Computed properties of BaSrY4O8 (F-43m)

BaSrY4O8 was built from BaAu2O4 (I41/a) by replacing Au by Y, then replacing 50% of the Ba by Sr in an ordered pattern.

How was it computed?
Structure relaxed by HSE06 in our DFT code. Relaxed separately: r2SCAN (our DFT code), the machine-learned potential SevenNet-l3i5 and LAK (VASP).

Computing times, on virtual CPUs of a shared AMD EPYC server
Method | k-points | One run
HSE06 (our DFT code) | 5×5×5 | 41 s on 4 CPUs
r2SCAN (our DFT code) | 5×5×5 | 39 s on 1 CPU
LAK (VASP) | 5×5×5 | not given
DD-PBE0 (VASP) | 3×3×3 | not given
HSE06+BSE (VASP) | 4×4×4 | not given
SevenNet-l3i5 | n/a | under 1 s on 1 CPU
One run is the wall time to compute the 14-atom cell from scratch, at fixed geometry with those k-points, plus any analysis of its bands, orbitals and charges, which differs between methods. One run of DD-PBE0 (VASP) leaves out the run for its permittivity. The time of a method with +BSE in its name includes its semilocal bands and screening, but not the run whose gap it borrows.

Where are the atoms?
The crystal is cubic (F-43m). Its primitive cell in POSCAR format:
BaSrY4O8
1.0
4.9242 -3.482 3.482
4.9242 3.482 -3.482
-4.9242 3.482 3.482
O Sr Ba Y
8 1 1 4
Direct
0.6081 0.3919 0.2163
0.1456 0.8544 0.2912
0.1456 0.4368 0.2912
0.6081 0.8244 0.2163
0.1756 0.3919 0.7837
0.5632 0.8544 0.7088
0.1456 0.8544 0.7088
0.6081 0.3919 0.7837
0.75 0.25 0.5
0 0 0
0.8756 0.6252 0.2504
0.3748 0.6252 0.2504
0.3748 0.6252 0.7496
0.3748 0.1244 0.7496

Ba has 4 O at 2.48 Å; Sr has 4 O at 2.42 Å; Y has 6 O at 2.27 to 2.31 Å.

What is known of its stability?
At 0 K, HSE06 finds no imaginary vibration at the zone centre.

What does the calculation predict?
Property | HSE06 | r2SCAN | SevenNet-l3i5 | LAK
Band gap (eV) | 5.04 | 4.09 | n/a | 4.01
Formation energy (eV/atom) | −3.434 | −3.586 | −3.285 | −3.642
Volume per atom (Å³) | 17.06 | 17.17 | 17.67 | 17.62
Bulk modulus (GPa) | n/a | n/a | 105 | n/a
Harmonic-mean electron mass (m_e) | n/a | 0.468 | n/a | 0.469
Harmonic-mean hole mass (m_e) | n/a | 1.61 | n/a | 1.67
Shear modulus (GPa) | n/a | n/a | 35 | n/a

In HSE06 the gap is indirect. Excitons were added by the Bethe-Salpeter equation (HSE06+BSE, in VASP), on PBEsol bands moved rigidly to the gap of HSE06. The equation's k-mesh and limited bands can put its refractive index 5% off, or 10% near the absorption edge. HSE06's gap is often 1 to 3 eV too narrow in a wide-gap crystal, and about 1 eV in a thin film, which puts the excitons too low by as much, and an index up to 15% too high. In HSE06+BSE, the mean refractive index at 589 nm is 2.01.